Ca2Zn2SO3 (Pmm2)

This crystal was derived from MgZnO2 (Pmmn; itself made from MgO by substitution) by replacing Mg by Ca, then replacing 25% of the O by S in an ordered pattern.

Quantum ESPRESSO relaxed the cell in PBEsol, with GBRV 1.5 ultrasoft PBEsol pseudopotentials, cutoffs of 45 Ry for the orbitals and 360 Ry for the density, and Gaussian smearing of 0.02 eV. That geometry also served for the hybrid HSE06@PBE (GPAW) and optB88-vdW+U (VASP; U = 7.5 eV on Zn d).

Computing times, on virtual CPUs of a shared Intel Xeon server
Method | k-points | One run
PBEsol (Quantum ESPRESSO) | 8×6×4 | 2.7 min on 2 CPUs
optB88-vdW+U (VASP) | 8×6×4 | not given
r2SCAN+rVV10 (VASP) | 8×6×4 | not given
HSE06@PBE (GPAW) | 5×3×2 | not given
One run is the wall time to compute the 8-atom cell from scratch, at fixed geometry with those k-points, plus any analysis of its bands, orbitals and charges, which differs between methods.

A machine-learned potential finds that this structure, once disturbed, distorts and gains at least 182 meV per atom. The formation energy's elemental references include the S8 molecule.

The crystal is orthorhombic, Pmm2 (No. 25), with a = 3.243 Å, b = 5.141 Å, c = 6.589 Å. Its sites are S 1b (0, 1/2, 0.146); O 1b (0, 1/2, 0.598), 1c (1/2, 0, 0.852), 1c (1/2, 0, 0.412); Ca 1a (0, 0, 0.142), 1d (1/2, 1/2, 0.826); Zn 1a (0, 0, 0.621), 1d (1/2, 1/2, 0.403).

Property | PBEsol | HSE06@PBE | optB88-vdW+U
Band gap (eV) | 1.27 | 2.46 | 1.64
Formation energy (eV/atom) | −1.812 | n/a | n/a
Volume per atom (Å³) | 13.73 | n/a | n/a
Harmonic-mean electron mass (m_e) | 0.296 | n/a | 0.308
Harmonic-mean hole mass (m_e) | 0.48 | n/a | 0.54

In PBEsol the gap is indirect; the valence edge is mainly S p.

At 0 K, the machine-learned potential MACE-MPA-0 finds it unstable, with imaginary vibration at the zone centre (down to 198i cm⁻¹).